Relaxed structures: Al3PAsSb

In Al3PAsSb, every Al atom was replaced by Ga or In. Each began in the structure of Al3PAsSb, and the atoms and the lattice relaxed within its symmetry.

Al3PAsSb (C2221), relaxed in r2SCAN (our DFT code):
{"group": "C222_1", "cell": {"a": 5.785, "b": 17.248, "c": 5.774}, "sites": [["Al", "4a", 0.2183, 0, 0.5], ["Al", "8c", 0.2358, 0.169, 0.0251], ["As", "4b", 0, 0.247, 0.75], ["P", "4b", 0, 0.0835, 0.25], ["Sb", "4b", 0, 0.4143, 0.25]]}

Al3PAsSb (C2221), relaxed in PBEsol (our DFT code):
{"group": "C222_1", "cell": {"a": 5.773, "b": 17.204, "c": 5.764}, "sites": [["Al", "4a", 0.2181, 0, 0.5], ["Al", "8c", 0.2358, 0.169, 0.0266], ["As", "4b", 0, 0.2464, 0.75], ["P", "4b", 0, 0.0833, 0.25], ["Sb", "4b", 0, 0.414, 0.25]]}

Al3PAsSb (C2221), relaxed in AM05 (VASP):
{"group": "C222_1", "cell": {"a": 5.786, "b": 17.243, "c": 5.777}, "sites": [["Al", "4a", 0.2177, 0, 0.5], ["Al", "8c", 0.2355, 0.169, 0.0265], ["As", "4b", 0, 0.2465, 0.75], ["P", "4b", 0, 0.0833, 0.25], ["Sb", "4b", 0, 0.4141, 0.25]]}

Al3PAsSb (C2221), relaxed in mBEEF (VASP):
{"group": "C222_1", "cell": {"a": 5.775, "b": 17.225, "c": 5.765}, "sites": [["Al", "4a", 0.2181, 0, 0.5], ["Al", "8c", 0.2354, 0.1689, 0.025], ["As", "4b", 0, 0.2472, 0.75], ["P", "4b", 0, 0.0834, 0.25], ["Sb", "4b", 0, 0.4143, 0.25]]}

Al3PAsSb (C2221), relaxed in HSE06 (our DFT code):
{"group": "C222_1", "cell": {"a": 5.781, "b": 17.238, "c": 5.772}, "sites": [["Al", "4a", 0.2185, 0, 0.5], ["Al", "8c", 0.2359, 0.1689, 0.0253], ["As", "4b", 0, 0.2469, 0.75], ["P", "4b", 0, 0.0834, 0.25], ["Sb", "4b", 0, 0.4143, 0.25]]}

Al3PAsSb (C2221), relaxed in PBE0+SOC (our DFT code):
{"group": "C222_1", "cell": {"a": 5.778, "b": 17.231, "c": 5.768}, "sites": [["Al", "4a", 0.2186, 0, 0.5], ["Al", "8c", 0.2359, 0.1689, 0.0253], ["As", "4b", 0, 0.2469, 0.75], ["P", "4b", 0, 0.0834, 0.25], ["Sb", "4b", 0, 0.4143, 0.25]]}

Al3PAsSb (C2221), relaxed in optB88-vdW (CP2K):
{"group": "C222_1", "cell": {"a": 5.831, "b": 17.384, "c": 5.82}, "sites": [["Al", "4a", 0.2186, 0, 0.5], ["Al", "8c", 0.2359, 0.1686, 0.026], ["As", "4b", 0, 0.2468, 0.75], ["P", "4b", 0, 0.0832, 0.25], ["Sb", "4b", 0, 0.4142, 0.25]]}

Ga3PAsSb (C2221), relaxed in PBEsol (our DFT code):
{"group": "C222_1", "cell": {"a": 5.746, "b": 17.111, "c": 5.734}, "sites": [["As", "4b", 0, 0.2462, 0.75], ["Ga", "4a", 0.2195, 0, 0.5], ["Ga", "8c", 0.2365, 0.1684, 0.0272], ["P", "4b", 0, 0.0828, 0.25], ["Sb", "4b", 0, 0.4141, 0.25]]}

Ga3PAsSb (C2221), relaxed in HSE06 (our DFT code):
{"group": "C222_1", "cell": {"a": 5.771, "b": 17.202, "c": 5.76}, "sites": [["As", "4b", 0, 0.2467, 0.75], ["Ga", "4a", 0.2201, 0, 0.5], ["Ga", "8c", 0.2366, 0.1684, 0.0257], ["P", "4b", 0, 0.083, 0.25], ["Sb", "4b", 0, 0.4144, 0.25]]}

Ga3PAsSb (C2221), relaxed in PBE0+SOC (our DFT code):
{"group": "C222_1", "cell": {"a": 5.765, "b": 17.185, "c": 5.753}, "sites": [["As", "4b", 0, 0.2467, 0.75], ["Ga", "4a", 0.2201, 0, 0.5], ["Ga", "8c", 0.2366, 0.1684, 0.0256], ["P", "4b", 0, 0.083, 0.25], ["Sb", "4b", 0, 0.4144, 0.25]]}

Ga3PAsSb (C2221), relaxed in optB88-vdW (CP2K):
{"group": "C222_1", "cell": {"a": 5.855, "b": 17.523, "c": 5.842}, "sites": [["As", "4b", 0, 0.2455, 0.75], ["Ga", "4a", 0.2202, 0, 0.5], ["Ga", "8c", 0.2382, 0.1687, 0.0294], ["P", "4b", 0, 0.0829, 0.25], ["Sb", "4b", 0, 0.4139, 0.25]]}

In3PAsSb (C2221), relaxed in PBEsol (our DFT code):
{"group": "C222_1", "cell": {"a": 6.174, "b": 18.373, "c": 6.167}, "sites": [["As", "4b", 0, 0.2462, 0.75], ["In", "4a", 0.2228, 0, 0.5], ["In", "8c", 0.2381, 0.1686, 0.0256], ["P", "4b", 0, 0.0829, 0.25], ["Sb", "4b", 0, 0.4141, 0.25]]}

In3PAsSb (C2221), relaxed in AM05 (VASP):
{"group": "C222_1", "cell": {"a": 6.189, "b": 18.427, "c": 6.183}, "sites": [["As", "4b", 0, 0.2465, 0.75], ["In", "4a", 0.2227, 0, 0.5], ["In", "8c", 0.2379, 0.1684, 0.0248], ["P", "4b", 0, 0.0829, 0.25], ["Sb", "4b", 0, 0.4142, 0.25]]}

In3PAsSb (C2221), relaxed in mBEEF (VASP):
{"group": "C222_1", "cell": {"a": 6.201, "b": 18.487, "c": 6.192}, "sites": [["As", "4b", 0, 0.2463, 0.75], ["In", "4a", 0.225, 0, 0.5], ["In", "8c", 0.2388, 0.1686, 0.0255], ["P", "4b", 0, 0.0829, 0.25], ["Sb", "4b", 0, 0.414, 0.25]]}

In3PAsSb (C2221), relaxed in HSE06 (our DFT code):
{"group": "C222_1", "cell": {"a": 6.194, "b": 18.469, "c": 6.186}, "sites": [["As", "4b", 0, 0.2467, 0.75], ["In", "4a", 0.223, 0, 0.5], ["In", "8c", 0.2381, 0.1685, 0.0241], ["P", "4b", 0, 0.0831, 0.25], ["Sb", "4b", 0, 0.4143, 0.25]]}

In3PAsSb (C2221), relaxed in PBE0+SOC (our DFT code):
{"group": "C222_1", "cell": {"a": 6.185, "b": 18.445, "c": 6.177}, "sites": [["As", "4b", 0, 0.2467, 0.75], ["In", "4a", 0.2231, 0, 0.5], ["In", "8c", 0.238, 0.1685, 0.0241], ["P", "4b", 0, 0.0831, 0.25], ["Sb", "4b", 0, 0.4143, 0.25]]}

In3PAsSb (C2221), relaxed in optB88-vdW (CP2K):
{"group": "C222_1", "cell": {"a": 6.3, "b": 18.762, "c": 6.295}, "sites": [["As", "4b", 0, 0.2461, 0.75], ["In", "4a", 0.2232, 0, 0.5], ["In", "8c", 0.2382, 0.1685, 0.0259], ["P", "4b", 0, 0.0828, 0.25], ["Sb", "4b", 0, 0.414, 0.25]]}

Ga3PAsSb (C2221), held on the lattice of Al3PAsSb, relaxed in r2SCAN (our DFT code):
{"group": "C222_1", "cell": {"a": 5.785, "b": 17.249, "c": 5.774}, "sites": [["As", "4b", 0, 0.2468, 0.75], ["Ga", "4a", 0.2198, 0, 0.5], ["Ga", "8c", 0.2365, 0.1684, 0.0256], ["P", "4b", 0, 0.0831, 0.25], ["Sb", "4b", 0, 0.4144, 0.25]]}

Ga3PAsSb (C2221), held on the lattice of Al3PAsSb, relaxed in PBEsol (our DFT code):
{"group": "C222_1", "cell": {"a": 5.773, "b": 17.204, "c": 5.764}, "sites": [["As", "4b", 0, 0.2464, 0.75], ["Ga", "4a", 0.2196, 0, 0.5], ["Ga", "8c", 0.2364, 0.1684, 0.0268], ["P", "4b", 0, 0.0828, 0.25], ["Sb", "4b", 0, 0.4142, 0.25]]}

Ga3PAsSb (C2221), held on the lattice of Al3PAsSb, relaxed in HSE06 (our DFT code):
{"group": "C222_1", "cell": {"a": 5.781, "b": 17.238, "c": 5.772}, "sites": [["As", "4b", 0, 0.2468, 0.75], ["Ga", "4a", 0.2202, 0, 0.5], ["Ga", "8c", 0.2366, 0.1684, 0.0255], ["P", "4b", 0, 0.083, 0.25], ["Sb", "4b", 0, 0.4144, 0.25]]}

Ga3PAsSb (C2221), held on the lattice of Al3PAsSb, relaxed in PBE0+SOC (our DFT code):
{"group": "C222_1", "cell": {"a": 5.778, "b": 17.231, "c": 5.768}, "sites": [["As", "4b", 0, 0.2468, 0.75], ["Ga", "4a", 0.2202, 0, 0.5], ["Ga", "8c", 0.2366, 0.1684, 0.0254], ["P", "4b", 0, 0.083, 0.25], ["Sb", "4b", 0, 0.4144, 0.25]]}

Ga3PAsSb (C2221), held on the lattice of Al3PAsSb, relaxed in optB88-vdW (CP2K):
{"group": "C222_1", "cell": {"a": 5.831, "b": 17.384, "c": 5.82}, "sites": [["As", "4b", 0, 0.2457, 0.75], ["Ga", "4a", 0.2205, 0, 0.5], ["Ga", "8c", 0.2375, 0.1674, 0.0293], ["P", "4b", 0, 0.0822, 0.25], ["Sb", "4b", 0, 0.4142, 0.25]]}
